Orthorhombic MgNi2O5 from first principles

The starting structure is a calculated one from the Alexandria database (agm005241060).

Method
The geometry is from r2SCAN (VASP, 520 eV cutoff) under symmetry constraints. Single-point runs followed with the hybrid HSE06 (VASP) and GAM (VASP). Values from PBEsol (Quantum ESPRESSO) follow a separate relaxation.

Computing times, on virtual CPUs of a shared Intel Xeon server
Method | k-points | One run
r2SCAN (VASP) | 9×9×3 | not given
r2SCAN (GPAW) | 9×9×3 | 81 min on 8 CPUs
PBEsol (Quantum ESPRESSO) | 9×9×3 | not given
GAM (VASP) | 9×9×3 | not given
HSE06 (VASP) | 5×5×2 | not given
One run is the wall time to compute the 16-atom cell from scratch, at fixed geometry with those k-points, plus any analysis of its bands, orbitals and charges, which differs between methods.

r2SCAN tends to overstate a metal's moments. GAM is a nonseparable gradient functional of the Minnesota family, made for molecules, including those with transition metals. The density of states is a broadened average over interpolated bands, and can be 20% or more from the value at the Fermi level itself. The spins were started parallel.

Structure
Orthorhombic, Cmcm (No. 63), with a = 3.735 Å, b = 10.521 Å, c = 10.319 Å
O 4c (0, 0.3534, 1/4), 8f (0, 0.0935, 0.1819), 8f (0, 0.2035, 0.5776)
Mg 4c (0, 0.0917, 3/4)
Ni 8f (0, 0.2569, 0.0980)

Properties
Formation energy (eV/atom): r2SCAN gives −1.250
Spin moment per atom (μB): r2SCAN gives 0.41, HSE06 gives 0.48, PBEsol gives 0.26, GAM gives 0.40
Volume per atom (Å³): r2SCAN gives 12.67
Density of states within 0.4 eV of E_F (states/eV per atom): r2SCAN gives 0.28, PBEsol gives 0.59, GAM gives 0.49

It has no band gap in r2SCAN, and the states at the Fermi level are mainly O p and Ni d.

Stability
In r2SCAN an antiparallel order lies 3 meV per Ni atom lower.